Relaxed structures: MgS

One point defect at a time was put into MgS: Mg vacancy (site 3 of 8); Mg vacancy (site 6 of 8); S-on-Mg antisite (site 7 of 8). The perfect cell has 64 atoms. Its lattice was held, and the atoms relaxed.

A neutral Mg vacancy (site 3 of 8) in MgS (P3m1), 64-atom cell, spin-polarized, relaxed in r2SCAN:
{"group": "P3m1", "cell": {"a": 8.018, "c": 26.084}, "sites": [["Mg", "1a", 0, 0, 0.3708], ["Mg", "1a", 0, 0, 0.7521], ["Mg", "1a", 0, 0, 0.9994], ["Mg", "1b", "1/3", "2/3", 0.2495], ["Mg", "1b", "1/3", "2/3", 0.8757], ["Mg", "1c", "2/3", "1/3", 0.1236], ["Mg", "1c", "2/3", "1/3", 0.5006], ["Mg", "3d", 0, 0.5, 0.9993], ["Mg", "3d", 0.0106, 0.5053, 0.7514], ["Mg", "3d", 0.1644, 0.3287, 0.4973], ["Mg", "3d", 0.1668, 0.3335, 0.1242], ["Mg", "3d", 0.3339, 0.1669, 0.8754], ["Mg", "3d", 0.3344, 0.1672, 0.2485], ["Mg", "3d", 0.3425, 0.1713, 0.6305], ["Mg", "3d", 0.5003, 0.0006, 0.3743], ["S", "1a", 0, 0, 0.0937], ["S", "1a", 0, 0, 0.4639], ["S", "1a", 0, 0, 0.8456], ["S", "1b", "1/3", "2/3", 0.3439], ["S", "1b", "1/3", "2/3", 0.7167], ["S", "1b", "1/3", "2/3", 0.9695], ["S", "1c", "2/3", "1/3", 0.2176], ["S", "1c", "2/3", "1/3", 0.595], ["S", "3d", 0.0003, 0.5001, 0.0935], ["S", "3d", 0.0007, 0.5003, 0.8454], ["S", "3d", 0.1443, 0.2886, 0.5911], ["S", "3d", 0.1669, 0.3337, 0.2185], ["S", "3d", 0.3334, 0.1667, 0.9693], ["S", "3d", 0.335, 0.1675, 0.7226], ["S", "3d", 0.3355, 0.1678, 0.3426], ["S", "3d", 0.5003, 0.0007, 0.4689]]}

A neutral Mg vacancy (site 3 of 8) in MgS (P3m1), 64-atom cell, spin-polarized, relaxed in PBE:
{"group": "P3m1", "cell": {"a": 8.068, "c": 26.243}, "sites": [["Mg", "1a", 0, 0, 0.2495], ["Mg", "1a", 0, 0, 0.8754], ["Mg", "1b", "1/3", "2/3", 0.1237], ["Mg", "1b", "1/3", "2/3", 0.5004], ["Mg", "1c", "2/3", "1/3", 0.3712], ["Mg", "1c", "2/3", "1/3", 0.7518], ["Mg", "1c", "2/3", "1/3", 0.9995], ["Mg", "3d", 0.0001, 0.5001, 0.8754], ["Mg", "3d", 0.0009, 0.5005, 0.2486], ["Mg", "3d", 0.008, 0.504, 0.6297], ["Mg", "3d", 0.1631, 0.3262, 0.7515], ["Mg", "3d", 0.1666, 0.3332, 0.9993], ["Mg", "3d", 0.1669, 0.3339, 0.3744], ["Mg", "3d", 0.3331, 0.1666, 0.1243], ["Mg", "3d", 0.3375, 0.1687, 0.4976], ["S", "1a", 0, 0, 0.3438], ["S", "1a", 0, 0, 0.719], ["S", "1a", 0, 0, 0.9693], ["S", "1b", "1/3", "2/3", 0.2177], ["S", "1b", "1/3", "2/3", 0.5949], ["S", "1c", "2/3", "1/3", 0.0937], ["S", "1c", "2/3", "1/3", 0.4643], ["S", "1c", "2/3", "1/3", 0.8454], ["S", "3d", 0.0014, 0.5007, 0.7221], ["S", "3d", 0.002, 0.501, 0.3427], ["S", "3d", 0.1665, 0.3331, 0.0934], ["S", "3d", 0.1665, 0.3331, 0.8455], ["S", "3d", 0.167, 0.3339, 0.4688], ["S", "3d", 0.333, 0.1665, 0.2184], ["S", "3d", 0.3741, 0.187, 0.5913], ["S", "3d", 0.5, 0.0001, 0.9693]]}

A neutral Mg vacancy (site 6 of 8) in MgS (P3m1), 64-atom cell, spin-polarized, relaxed in r2SCAN:
{"group": "P3m1", "cell": {"a": 8.018, "c": 26.084}, "sites": [["Mg", "1a", 0, 0, 0.1243], ["Mg", "1b", "1/3", "2/3", 0.3754], ["Mg", "1b", "1/3", "2/3", 0.7502], ["Mg", "1b", "1/3", "2/3", 0.9985], ["Mg", "1c", "2/3", "1/3", 0.2456], ["Mg", "1c", "2/3", "1/3", 0.627], ["Mg", "1c", "2/3", "1/3", 0.8752], ["Mg", "3d", 0.001, 0.5005, 0.1233], ["Mg", "3d", 0.0091, 0.5045, 0.5054], ["Mg", "3d", 0.1611, 0.3222, 0.626], ["Mg", "3d", 0.1669, 0.3337, 0.8749], ["Mg", "3d", 0.167, 0.3339, 0.2491], ["Mg", "3d", 0.3329, 0.1664, 0.7513], ["Mg", "3d", 0.333, 0.1665, 0.999], ["Mg", "3d", 0.3379, 0.169, 0.3722], ["S", "1a", 0, 0, 0.2188], ["S", "1a", 0, 0, 0.591], ["S", "1b", "1/3", "2/3", 0.0925], ["S", "1b", "1/3", "2/3", 0.4699], ["S", "1b", "1/3", "2/3", 0.8443], ["S", "1c", "2/3", "1/3", 0.3387], ["S", "1c", "2/3", "1/3", 0.7209], ["S", "1c", "2/3", "1/3", 0.9692], ["S", "3d", 0.0016, 0.5008, 0.5975], ["S", "3d", 0.0022, 0.5011, 0.2174], ["S", "3d", 0.1661, 0.3322, 0.7204], ["S", "3d", 0.1666, 0.3332, 0.9688], ["S", "3d", 0.167, 0.3341, 0.3437], ["S", "3d", 0.3329, 0.1665, 0.0933], ["S", "3d", 0.3335, 0.1667, 0.8451], ["S", "3d", 0.3782, 0.1891, 0.4659]]}

A neutral Mg vacancy (site 6 of 8) in MgS (P3m1), 64-atom cell, spin-polarized, relaxed in PBE:
{"group": "P3m1", "cell": {"a": 8.068, "c": 26.243}, "sites": [["Mg", "1a", 0, 0, 0.1243], ["Mg", "1b", "1/3", "2/3", 0.3753], ["Mg", "1b", "1/3", "2/3", 0.7505], ["Mg", "1b", "1/3", "2/3", 0.9985], ["Mg", "1c", "2/3", "1/3", 0.2459], ["Mg", "1c", "2/3", "1/3", 0.6267], ["Mg", "1c", "2/3", "1/3", 0.8752], ["Mg", "3d", 0.0009, 0.5005, 0.1234], ["Mg", "3d", 0.0081, 0.504, 0.5047], ["Mg", "3d", 0.1626, 0.3252, 0.6261], ["Mg", "3d", 0.1667, 0.3335, 0.8749], ["Mg", "3d", 0.1669, 0.3339, 0.2492], ["Mg", "3d", 0.3331, 0.1665, 0.7512], ["Mg", "3d", 0.3331, 0.1665, 0.999], ["Mg", "3d", 0.3376, 0.1688, 0.3724], ["S", "1a", 0, 0, 0.2187], ["S", "1a", 0, 0, 0.593], ["S", "1b", "1/3", "2/3", 0.0925], ["S", "1b", "1/3", "2/3", 0.4698], ["S", "1b", "1/3", "2/3", 0.8446], ["S", "1c", "2/3", "1/3", 0.339], ["S", "1c", "2/3", "1/3", 0.7207], ["S", "1c", "2/3", "1/3", 0.9691], ["S", "3d", 0.0014, 0.5007, 0.5971], ["S", "3d", 0.0021, 0.501, 0.2175], ["S", "3d", 0.1663, 0.3326, 0.7205], ["S", "3d", 0.1666, 0.3331, 0.9687], ["S", "3d", 0.167, 0.334, 0.3437], ["S", "3d", 0.333, 0.1665, 0.0932], ["S", "3d", 0.3335, 0.1668, 0.845], ["S", "3d", 0.375, 0.1875, 0.466]]}

A neutral S-on-Mg antisite (site 7 of 8) in MgS (P3m1), 64-atom cell, relaxed in r2SCAN:
{"group": "P3m1", "cell": {"a": 8.018, "c": 26.084}, "sites": [["Mg", "1a", 0, 0, 0.7511], ["Mg", "1a", 0, 0, 0.999], ["Mg", "1b", "1/3", "2/3", 0.2489], ["Mg", "1b", "1/3", "2/3", 0.6278], ["Mg", "1b", "1/3", "2/3", 0.8747], ["Mg", "1c", "2/3", "1/3", 0.1223], ["Mg", "1c", "2/3", "1/3", 0.502], ["Mg", "3d", 0.0002, 0.5001, 0.9983], ["Mg", "3d", 0.0083, 0.5042, 0.3796], ["Mg", "3d", 0.1616, 0.3231, 0.5029], ["Mg", "3d", 0.1671, 0.3343, 0.1231], ["Mg", "3d", 0.3325, 0.1662, 0.2464], ["Mg", "3d", 0.3327, 0.1664, 0.6267], ["Mg", "3d", 0.333, 0.1665, 0.875], ["Mg", "3d", 0.5002, 0.0004, 0.7515], ["S", "1a", 0, 0, 0.0933], ["S", "1a", 0, 0, 0.3424], ["S", "1a", 0, 0, 0.473], ["S", "1a", 0, 0, 0.8451], ["S", "1b", "1/3", "2/3", 0.3436], ["S", "1b", "1/3", "2/3", 0.7219], ["S", "1b", "1/3", "2/3", 0.9687], ["S", "1c", "2/3", "1/3", 0.2163], ["S", "1c", "2/3", "1/3", 0.5959], ["S", "3d", 0.0003, 0.5002, 0.0925], ["S", "3d", 0.0016, 0.5008, 0.4716], ["S", "3d", 0.1676, 0.3353, 0.5972], ["S", "3d", 0.1678, 0.3355, 0.2174], ["S", "3d", 0.3329, 0.1665, 0.969], ["S", "3d", 0.3337, 0.1668, 0.721], ["S", "3d", 0.3438, 0.1719, 0.341], ["S", "3d", 0.5002, 0.0004, 0.8454]]}

A neutral S-on-Mg antisite (site 7 of 8) in MgS (P3m1), 64-atom cell, relaxed in PBE:
{"group": "P3m1", "cell": {"a": 8.068, "c": 26.243}, "sites": [["Mg", "1a", 0, 0, 0.1224], ["Mg", "1a", 0, 0, 0.5019], ["Mg", "1b", "1/3", "2/3", 0.7511], ["Mg", "1b", "1/3", "2/3", 0.9989], ["Mg", "1c", "2/3", "1/3", 0.2488], ["Mg", "1c", "2/3", "1/3", 0.6281], ["Mg", "1c", "2/3", "1/3", 0.8747], ["Mg", "3d", 0.0104, 0.5052, 0.5032], ["Mg", "3d", 0.1669, 0.3337, 0.875], ["Mg", "3d", 0.1669, 0.3339, 0.6267], ["Mg", "3d", 0.1673, 0.3346, 0.2463], ["Mg", "3d", 0.3328, 0.1664, 0.7516], ["Mg", "3d", 0.3335, 0.1668, 0.9982], ["Mg", "3d", 0.3417, 0.1709, 0.3796], ["Mg", "3d", 0.5005, 0.001, 0.1229], ["S", "1a", 0, 0, 0.2164], ["S", "1a", 0, 0, 0.5958], ["S", "1b", "1/3", "2/3", 0.0932], ["S", "1b", "1/3", "2/3", 0.3427], ["S", "1b", "1/3", "2/3", 0.4734], ["S", "1b", "1/3", "2/3", 0.8451], ["S", "1c", "2/3", "1/3", 0.3436], ["S", "1c", "2/3", "1/3", 0.7221], ["S", "1c", "2/3", "1/3", 0.9686], ["S", "3d", 0.1619, 0.3238, 0.3409], ["S", "3d", 0.1665, 0.3329, 0.721], ["S", "3d", 0.1669, 0.3338, 0.9689], ["S", "3d", 0.3329, 0.1665, 0.8454], ["S", "3d", 0.3335, 0.1668, 0.0924], ["S", "3d", 0.3351, 0.1676, 0.4716], ["S", "3d", 0.5011, 0.0022, 0.5974], ["S", "3d", 0.5011, 0.0023, 0.2172]]}
